Relaxed structures: CBrN

Biaxial strain was applied to CBrN in the (010) plane. Positive strain is tensile. The atoms and the rest of the lattice relaxed, so that the only stress is the imposed one.

CBrN (Pmmn), -1.6% biaxial strain in the (010) plane, relaxed in HSE06+D3 (VASP):
{"group": "Pmmn", "origin": 2, "cell": {"a": 4.076, "b": 6.131, "c": 5.648}, "sites": [["Br", "2a", 0.25, 0.25, 0.1436], ["C", "2a", 0.25, 0.25, 0.4581], ["N", "2a", 0.25, 0.25, 0.6628]]}

CBrN (Pmmn), -1.6% biaxial strain in the (010) plane, relaxed in rVV10 (our DFT code):
{"group": "Pmmn", "origin": 2, "cell": {"a": 3.879, "b": 5.779, "c": 5.626}, "sites": [["Br", "2a", 0.25, 0.25, 0.1382], ["C", "2a", 0.25, 0.25, 0.459], ["N", "2a", 0.25, 0.25, 0.6663]]}

CBrN (Pmmn), -1.6% biaxial strain in the (010) plane, relaxed in r2SCAN+D3(BJ) (our DFT code):
{"group": "Pmmn", "origin": 2, "cell": {"a": 3.942, "b": 5.769, "c": 5.662}, "sites": [["Br", "2a", 0.25, 0.25, 0.143], ["C", "2a", 0.25, 0.25, 0.4569], ["N", "2a", 0.25, 0.25, 0.6613]]}

CBrN (Pmmn), -0.8% biaxial strain in the (010) plane, relaxed in HSE06+D3 (VASP):
{"group": "Pmmn", "origin": 2, "cell": {"a": 4.109, "b": 6.088, "c": 5.694}, "sites": [["Br", "2a", 0.25, 0.25, 0.145], ["C", "2a", 0.25, 0.25, 0.457], ["N", "2a", 0.25, 0.25, 0.6601]]}

CBrN (Pmmn), -0.8% biaxial strain in the (010) plane, relaxed in rVV10 (our DFT code):
{"group": "Pmmn", "origin": 2, "cell": {"a": 3.91, "b": 5.733, "c": 5.672}, "sites": [["Br", "2a", 0.25, 0.25, 0.1395], ["C", "2a", 0.25, 0.25, 0.4578], ["N", "2a", 0.25, 0.25, 0.6636]]}

CBrN (Pmmn), -0.8% biaxial strain in the (010) plane, relaxed in r2SCAN+D3(BJ) (our DFT code):
{"group": "Pmmn", "origin": 2, "cell": {"a": 3.974, "b": 5.726, "c": 5.708}, "sites": [["Br", "2a", 0.25, 0.25, 0.1444], ["C", "2a", 0.25, 0.25, 0.4558], ["N", "2a", 0.25, 0.25, 0.6586]]}

CBrN (Pmmn), +0.8% biaxial strain in the (010) plane, relaxed in HSE06+D3 (VASP):
{"group": "Pmmn", "origin": 2, "cell": {"a": 4.175, "b": 5.998, "c": 5.786}, "sites": [["Br", "2a", 0.25, 0.25, 0.1473], ["C", "2a", 0.25, 0.25, 0.4544], ["N", "2a", 0.25, 0.25, 0.6543]]}

CBrN (Pmmn), +0.8% biaxial strain in the (010) plane, relaxed in rVV10 (our DFT code):
{"group": "Pmmn", "origin": 2, "cell": {"a": 3.973, "b": 5.637, "c": 5.763}, "sites": [["Br", "2a", 0.25, 0.25, 0.1422], ["C", "2a", 0.25, 0.25, 0.4556], ["N", "2a", 0.25, 0.25, 0.6582]]}

CBrN (Pmmn), +0.8% biaxial strain in the (010) plane, relaxed in r2SCAN+D3(BJ) (our DFT code):
{"group": "Pmmn", "origin": 2, "cell": {"a": 4.038, "b": 5.638, "c": 5.8}, "sites": [["Br", "2a", 0.25, 0.25, 0.1472], ["C", "2a", 0.25, 0.25, 0.4537], ["N", "2a", 0.25, 0.25, 0.6535]]}

CBrN (Pmmn), +1.6% biaxial strain in the (010) plane, relaxed in HSE06+D3 (VASP):
{"group": "Pmmn", "origin": 2, "cell": {"a": 4.209, "b": 5.945, "c": 5.832}, "sites": [["Br", "2a", 0.25, 0.25, 0.148], ["C", "2a", 0.25, 0.25, 0.4527], ["N", "2a", 0.25, 0.25, 0.6511]]}

CBrN (Pmmn), +1.6% biaxial strain in the (010) plane, relaxed in rVV10 (our DFT code):
{"group": "Pmmn", "origin": 2, "cell": {"a": 4.005, "b": 5.588, "c": 5.809}, "sites": [["Br", "2a", 0.25, 0.25, 0.1436], ["C", "2a", 0.25, 0.25, 0.4544], ["N", "2a", 0.25, 0.25, 0.6555]]}

CBrN (Pmmn), +1.6% biaxial strain in the (010) plane, relaxed in r2SCAN+D3(BJ) (our DFT code):
{"group": "Pmmn", "origin": 2, "cell": {"a": 4.07, "b": 5.593, "c": 5.846}, "sites": [["Br", "2a", 0.25, 0.25, 0.1486], ["C", "2a", 0.25, 0.25, 0.4528], ["N", "2a", 0.25, 0.25, 0.6509]]}

CBrN (Pmmn), +1.6% biaxial strain in the (010) plane, other dimensions held, relaxed in HSE06+D3 (VASP):
{"group": "Pmmn", "origin": 2, "cell": {"a": 4.209, "b": 6.046, "c": 5.832}, "sites": [["Br", "2a", 0.25, 0.25, 0.1512], ["C", "2a", 0.25, 0.25, 0.456], ["N", "2a", 0.25, 0.25, 0.6545]]}

CBrN (Pmmn), +1.6% biaxial strain in the (010) plane, other dimensions held, relaxed in rVV10 (our DFT code):
{"group": "Pmmn", "origin": 2, "cell": {"a": 4.005, "b": 5.685, "c": 5.809}, "sites": [["Br", "2a", 0.25, 0.25, 0.1433], ["C", "2a", 0.25, 0.25, 0.4543], ["N", "2a", 0.25, 0.25, 0.6554]]}

CBrN (Pmmn), +1.6% biaxial strain in the (010) plane, other dimensions held, relaxed in r2SCAN+D3(BJ) (our DFT code):
{"group": "Pmmn", "origin": 2, "cell": {"a": 4.07, "b": 5.683, "c": 5.846}, "sites": [["Br", "2a", 0.25, 0.25, 0.1486], ["C", "2a", 0.25, 0.25, 0.4528], ["N", "2a", 0.25, 0.25, 0.651]]}
